Relaxed structures: BaMgTe2

In BaMgTe2, a fraction x of the Te atoms was replaced by Se. Every composition used one cell of 8 atoms with 4 of these sites, and the atoms and the lattice relaxed.

BaMgTe2 (Cm), relaxed in r2SCAN (our DFT code):
{"group": "Cm", "cell": {"a": 7.791, "b": 4.5, "c": 8.218, "beta": 108.43}, "sites": [["Ba", "2a", 0.0005, 0, 0.0012], ["Mg", "2a", 0.1694, 0, 0.5085], ["Te", "2a", 0.0694, 0.5, 0.7085], ["Te", "2a", 0.266, 0.5, 0.2977]]}

BaMgTe2 (Cm), relaxed in PBEsol (our DFT code):
{"group": "Cm", "cell": {"a": 7.693, "b": 4.444, "c": 8.098, "beta": 108.47}, "sites": [["Ba", "2a", 0.4995, 0.5, 0.9989], ["Mg", "2a", 0.3306, 0.5, 0.4916], ["Te", "2a", 0.2342, 0, 0.7028], ["Te", "2a", 0.4304, 0, 0.2908]]}

BaMgTe2 (Cm), relaxed in PBEsol+D3(BJ) (VASP):
{"group": "Cm", "cell": {"a": 7.553, "b": 4.364, "c": 8.001, "beta": 108.34}, "sites": [["Ba", "2a", 0.4994, 0.5, 0.9987], ["Mg", "2a", 0.3306, 0.5, 0.4918], ["Te", "2a", 0.2341, 0, 0.7024], ["Te", "2a", 0.4305, 0, 0.2913]]}

BaMgTe2 (Cm), relaxed in r2SCAN+D4 (our DFT code):
{"group": "Cm", "cell": {"a": 7.757, "b": 4.48, "c": 8.194, "beta": 108.4}, "sites": [["Ba", "2a", 0.0005, 0, 0.0012], ["Mg", "2a", 0.1694, 0, 0.5085], ["Te", "2a", 0.0694, 0.5, 0.7085], ["Te", "2a", 0.266, 0.5, 0.2978]]}

BaMgTe2 (Cm), relaxed in LDA (SIESTA):
{"group": "Cm", "cell": {"a": 7.652, "b": 4.42, "c": 8.031, "beta": 108.52}, "sites": [["Ba", "2a", 0.4995, 0.5, 0.9988], ["Mg", "2a", 0.3305, 0.5, 0.4913], ["Te", "2a", 0.2345, 0, 0.7035], ["Te", "2a", 0.4302, 0, 0.2905]]}

Ba2Mg2Te3Se (Pm), relaxed in PBEsol (our DFT code):
{"group": "Pm", "cell": {"a": 7.593, "b": 4.375, "c": 7.94, "beta": 108.59}, "sites": [["Ba", "1a", 0.0034, 0, 0.9885], ["Ba", "1b", 0.49, 0.5, 0.9971], ["Mg", "1a", 0.1592, 0, 0.5155], ["Mg", "1b", 0.6881, 0.5, 0.5139], ["Se", "1b", 0.0711, 0.5, 0.7123], ["Te", "1a", 0.5678, 0, 0.7077], ["Te", "1a", 0.7673, 0, 0.2962], ["Te", "1b", 0.2637, 0.5, 0.3005]]}

Ba2Mg2Te3Se (Pm), relaxed in PBEsol+D3(BJ) (VASP):
{"group": "Pm", "cell": {"a": 7.456, "b": 4.298, "c": 7.846, "beta": 108.48}, "sites": [["Ba", "1a", 0.0044, 0, 0.9894], ["Ba", "1b", 0.4895, 0.5, 0.997], ["Mg", "1a", 0.1592, 0, 0.5174], ["Mg", "1b", 0.6873, 0.5, 0.5132], ["Se", "1b", 0.0705, 0.5, 0.7108], ["Te", "1a", 0.568, 0, 0.707], ["Te", "1a", 0.7671, 0, 0.2949], ["Te", "1b", 0.2646, 0.5, 0.302]]}

Ba2Mg2Te3Se (Pm), relaxed in LDA (SIESTA):
{"group": "Pm", "cell": {"a": 7.551, "b": 4.354, "c": 7.877, "beta": 108.64}, "sites": [["Ba", "1a", 0.0038, 0, 0.9889], ["Ba", "1b", 0.4901, 0.5, 0.9971], ["Mg", "1a", 0.1598, 0, 0.5165], ["Mg", "1b", 0.6869, 0.5, 0.5136], ["Se", "1b", 0.071, 0.5, 0.7121], ["Te", "1a", 0.5681, 0, 0.7081], ["Te", "1a", 0.7672, 0, 0.2953], ["Te", "1b", 0.2637, 0.5, 0.3002]]}

BaMgTeSe (Pm), relaxed in PBEsol (our DFT code):
{"group": "Pm", "cell": {"a": 7.481, "b": 4.3, "c": 7.825, "beta": 108.48}, "sites": [["Ba", "1a", 0.013, 0, 0.9981], ["Ba", "1b", 0.4824, 0.5, 0.0028], ["Mg", "1a", 0.169, 0, 0.507], ["Mg", "1b", 0.6777, 0.5, 0.5126], ["Se", "1b", 0.0708, 0.5, 0.7092], ["Se", "1b", 0.2613, 0.5, 0.2947], ["Te", "1a", 0.5683, 0, 0.71], ["Te", "1a", 0.7682, 0, 0.2974]]}

BaMgTeSe (Pm), relaxed in PBEsol+D3(BJ) (VASP):
{"group": "Pm", "cell": {"a": 7.339, "b": 4.231, "c": 7.737, "beta": 108.45}, "sites": [["Ba", "1a", 0.0157, 0, 0.9993], ["Ba", "1b", 0.4817, 0.5, 0.0017], ["Mg", "1a", 0.1691, 0, 0.5086], ["Mg", "1b", 0.6738, 0.5, 0.5099], ["Se", "1b", 0.0684, 0.5, 0.7069], ["Se", "1b", 0.2639, 0.5, 0.2986], ["Te", "1a", 0.5701, 0, 0.711], ["Te", "1a", 0.7681, 0, 0.2958]]}

BaMgTeSe (Pm), relaxed in r2SCAN+D4 (our DFT code):
{"group": "Pm", "cell": {"a": 7.737, "b": 4.269, "c": 7.851, "beta": 106.68}, "sites": [["Ba", "1a", 0.997, 0, 0.9915], ["Ba", "1b", 0.4768, 0.5, 0.0129], ["Mg", "1a", 0.172, 0, 0.4934], ["Mg", "1b", 0.7258, 0.5, 0.5383], ["Se", "1b", 0.0819, 0.5, 0.7089], ["Se", "1b", 0.228, 0.5, 0.2807], ["Te", "1a", 0.5654, 0, 0.7058], ["Te", "1a", 0.7637, 0, 0.3003]]}

BaMgTeSe (Pm), relaxed in LDA (SIESTA):
{"group": "Pm", "cell": {"a": 7.438, "b": 4.281, "c": 7.769, "beta": 108.54}, "sites": [["Ba", "1a", 0.0139, 0, 0.9983], ["Ba", "1b", 0.4826, 0.5, 0.0026], ["Mg", "1a", 0.169, 0, 0.5078], ["Mg", "1b", 0.6761, 0.5, 0.512], ["Se", "1b", 0.07, 0.5, 0.7083], ["Se", "1b", 0.2621, 0.5, 0.2956], ["Te", "1a", 0.5689, 0, 0.7109], ["Te", "1a", 0.7678, 0, 0.2963]]}

Ba2Mg2TeSe3 (Pm), relaxed in PBEsol (our DFT code):
{"group": "Pm", "cell": {"a": 7.343, "b": 4.228, "c": 7.674, "beta": 108.55}, "sites": [["Ba", "1a", 0.9897, 0, 0.99], ["Ba", "1b", 0.506, 0.5, 0.9936], ["Mg", "1a", 0.1539, 0, 0.5141], ["Mg", "1b", 0.6843, 0.5, 0.5113], ["Se", "1a", 0.5706, 0, 0.7093], ["Se", "1a", 0.7669, 0, 0.2983], ["Se", "1b", 0.0705, 0.5, 0.7125], ["Te", "1b", 0.2687, 0.5, 0.3028]]}

Ba2Mg2TeSe3 (Pm), relaxed in PBEsol+D3(BJ) (VASP):
{"group": "Pm", "cell": {"a": 7.212, "b": 4.158, "c": 7.59, "beta": 108.47}, "sites": [["Ba", "1a", 0.9888, 0, 0.9901], ["Ba", "1b", 0.5069, 0.5, 0.9945], ["Mg", "1a", 0.156, 0, 0.5159], ["Mg", "1b", 0.6843, 0.5, 0.5113], ["Se", "1a", 0.5683, 0, 0.7064], ["Se", "1a", 0.7669, 0, 0.2992], ["Se", "1b", 0.0711, 0.5, 0.7124], ["Te", "1b", 0.2684, 0.5, 0.3021]]}

Ba2Mg2TeSe3 (Pm), relaxed in LDA (SIESTA):
{"group": "Pm", "cell": {"a": 7.304, "b": 4.209, "c": 7.616, "beta": 108.61}, "sites": [["Ba", "1a", 0.9894, 0, 0.9902], ["Ba", "1b", 0.5064, 0.5, 0.994], ["Mg", "1a", 0.1555, 0, 0.5152], ["Mg", "1b", 0.6839, 0.5, 0.5115], ["Se", "1a", 0.5696, 0, 0.708], ["Se", "1a", 0.7669, 0, 0.2984], ["Se", "1b", 0.0708, 0.5, 0.7126], ["Te", "1b", 0.268, 0.5, 0.3018]]}

BaMgSe2 (Cm), relaxed in r2SCAN (our DFT code):
{"group": "Cm", "cell": {"a": 7.249, "b": 4.186, "c": 7.665, "beta": 108.38}, "sites": [["Ba", "2a", 0.0001, 0, 0.0003], ["Mg", "2a", 0.3304, 0.5, 0.4911], ["Se", "2a", 0.2334, 0, 0.7003], ["Se", "2a", 0.4308, 0, 0.2924]]}

BaMgSe2 (Cm), relaxed in PBEsol (our DFT code):
{"group": "Cm", "cell": {"a": 7.18, "b": 4.147, "c": 7.567, "beta": 108.44}, "sites": [["Ba", "2a", 0.0001, 0, 0.0005], ["Mg", "2a", 0.3304, 0.5, 0.491], ["Se", "2a", 0.2337, 0, 0.7011], ["Se", "2a", 0.4305, 0, 0.2914]]}

BaMgSe2 (Cm), relaxed in PBEsol+D3(BJ) (VASP):
{"group": "Cm", "cell": {"a": 7.062, "b": 4.079, "c": 7.485, "beta": 108.34}, "sites": [["Ba", "2a", 0.5, 0.5, 0.9997], ["Mg", "2a", 0.1696, 0, 0.5089], ["Se", "2a", 0.0691, 0.5, 0.7076], ["Se", "2a", 0.2666, 0.5, 0.2997]]}

BaMgSe2 (Cm), relaxed in LDA (SIESTA):
{"group": "Cm", "cell": {"a": 7.147, "b": 4.128, "c": 7.512, "beta": 108.49}, "sites": [["Ba", "2a", 0.0001, 0, 0.0005], ["Mg", "2a", 0.3303, 0.5, 0.4908], ["Se", "2a", 0.2337, 0, 0.701], ["Se", "2a", 0.4306, 0, 0.2918]]}
